Relaxed structures: Mn2CoGe

In Mn2CoGe, one Co atom in 8 was replaced by Hf or Ta. All runs used one cell of 32 atoms, in which the atoms and the lattice relaxed.

Mn2CoGe (F-43m), spin-polarized, relaxed in r2SCAN+rVV10:
{"group": "F-43m", "cell": {"a": 5.924}, "sites": [["Co", "4b", 0, 0, 0.5], ["Ge", "4c", 0.25, 0.25, 0.25], ["Mn", "4a", 0, 0, 0], ["Mn", "4d", 0.25, 0.25, 0.75]]}

Hf substituting for Co in Mn2CoGe (F-43m), 1 in 8, spin-polarized, relaxed in PBEsol (doubtful):
{"group": "F-43m", "cell": {"a": 11.424}, "sites": [["Co", "4c", 0.25, 0.25, 0.25], ["Co", "24f", 0, 0, 0.2515], ["Ge", "16e", 0.1177, 0.1177, 0.8823], ["Ge", "16e", 0.1253, 0.1253, 0.3747], ["Hf", "4d", 0.25, 0.25, 0.75], ["Mn", "4a", 0, 0, 0], ["Mn", "4b", 0, 0, 0.5], ["Mn", "16e", 0.1195, 0.1195, 0.6195], ["Mn", "16e", 0.1262, 0.1262, 0.1262], ["Mn", "24g", 0.0014, 0.25, 0.25]]}

Hf substituting for Co in Mn2CoGe (F-43m), 1 in 8, spin-polarized, relaxed in r2SCAN+rVV10:
{"group": "F-43m", "cell": {"a": 11.9}, "sites": [["Co", "4c", 0.25, 0.25, 0.25], ["Co", "24f", 0, 0, 0.2551], ["Ge", "16e", 0.1148, 0.1148, 0.8852], ["Ge", "16e", 0.1275, 0.1275, 0.3725], ["Hf", "4d", 0.25, 0.25, 0.75], ["Mn", "4a", 0, 0, 0], ["Mn", "4b", 0, 0, 0.5], ["Mn", "16e", 0.1179, 0.1179, 0.6179], ["Mn", "16e", 0.1255, 0.1255, 0.1255], ["Mn", "24g", 0.0073, 0.25, 0.75]]}

Ta substituting for Co in Mn2CoGe (F-43m), 1 in 8, spin-polarized, relaxed in PBEsol (doubtful):
{"group": "F-43m", "cell": {"a": 11.391}, "sites": [["Co", "4c", 0.25, 0.25, 0.25], ["Co", "24f", 0, 0, 0.2511], ["Ge", "16e", 0.1195, 0.1195, 0.8805], ["Ge", "16e", 0.1245, 0.1245, 0.3755], ["Mn", "4a", 0, 0, 0], ["Mn", "4b", 0, 0, 0.5], ["Mn", "16e", 0.1223, 0.1223, 0.6223], ["Mn", "16e", 0.1264, 0.1264, 0.1264], ["Mn", "24g", 0.0031, 0.25, 0.25], ["Ta", "4d", 0.25, 0.25, 0.75]]}

Ta substituting for Co in Mn2CoGe (F-43m), 1 in 8, spin-polarized, relaxed in r2SCAN+rVV10:
{"group": "F-43m", "cell": {"a": 11.849}, "sites": [["Co", "4c", 0.25, 0.25, 0.25], ["Co", "24f", 0, 0, 0.2558], ["Ge", "16e", 0.1144, 0.1144, 0.8856], ["Ge", "16e", 0.128, 0.128, 0.372], ["Mn", "4a", 0, 0, 0], ["Mn", "4b", 0, 0, 0.5], ["Mn", "16e", 0.1195, 0.1195, 0.6195], ["Mn", "16e", 0.124, 0.124, 0.124], ["Mn", "24g", 0.0081, 0.25, 0.75], ["Ta", "4d", 0.25, 0.25, 0.75]]}
